Zr3NbN2 (Amm2)

Zr3NbN2 was modelled from Zr3TiN2 (Amm2; itself made from Zr2N by substitution) by replacing Ti by Nb.

The geometry is from r2SCAN (our DFT code, 500 eV cutoff) under symmetry constraints. Values from PBEsol (our DFT code) follow a separate relaxation.

Computing times, on virtual CPUs of a shared AMD EPYC server
Method | k-points | One run
r2SCAN (our DFT code) | 12×7×7 | 73 s on 1 CPU
PBEsol (our DFT code) | 12×7×7 | 40 s on 1 CPU
MS-PBEl (VASP) | 12×7×7 | not given
TPSS (VASP) | 12×7×7 | not given
HSE06 (our DFT code) | 10×6×6 | 1.9 min on 4 CPUs
PBEsol+DMFT (w2dynamics) | 12×8×8 | not given
One run is the wall time to compute the 6-atom cell from scratch, at fixed geometry with those k-points, plus any analysis of its bands, orbitals and charges, which differs between methods. DMFT's k-points and times are for primitive cells, which can have fewer atoms, and one run covers its bands and all the iterations of its loop.

The plasma energy is the unscreened one, from the bands' slopes on the Fermi surface, which was sampled on a fine grid of its own, and not on the k-mesh. It is not the plasmon's energy, which is shifted by transitions between bands. Among metals that have been measured, Drude fits to optical data mostly come within 10% of such values for simple and noble metals. They are up to about 40% lower for transition metals and their compounds, and lower still for strongly correlated ones. The mean over directions is a root mean square. The product ρλ of resistivity and mean free path follows from the Fermi surface alone, which was sampled on a fine grid of its own, and not on the k-mesh. It assumes one mean free path λ for all electrons, and gives neither ρ nor λ by itself. The smaller it is, the less resistivity a thin film's or wire's surfaces add. As a guide to real films it is rough: among metals that have been measured, fits to resistivity against thickness match it for some, and are larger for most, at times tenfold. The mean over directions is a harmonic one.

The crystal is orthorhombic (Amm2). Its primitive cell in extended XYZ format, in Å:
6
Lattice="3.2543 0 0 0 3.8287 3.7162 0 -3.8287 3.7162" pbc="T T T"
N 0 0 7.384
N 1.627 0 3.751
Nb 1.627 0 5.916
Zr 0 -1.581 3.725
Zr 0 1.581 3.725
Zr 1.627 0 1.513

At 0 K, PBEsol finds it unstable against strain.

Property | r2SCAN | PBEsol
Formation energy (eV/atom) | −1.281 | −1.282
Volume per atom (Å³) | 15.43 | 15.07
Drude plasma energy (mean over directions), in eV | 3.81 | 3.77
Resistivity times mean free path, ρλ (mean over directions), in 10⁻¹⁶ Ω m² | 16.9 | 16.5

It has no band gap in r2SCAN, and the states at the Fermi level are mainly Zr d and Nb d. It has none in HSE06 either. Dynamical mean-field theory (PBEsol+DMFT in w2dynamics; U = 3.1 eV and J = 0.48 eV on Nb d; a static U of 6 eV on N p) describes the paramagnet at 600 K. Such results depend on U and J, and some true Mott insulators stay metals. The paramagnet is a Fermi liquid. It has a mass enhancement of 1.0 and no large unscreened d moment.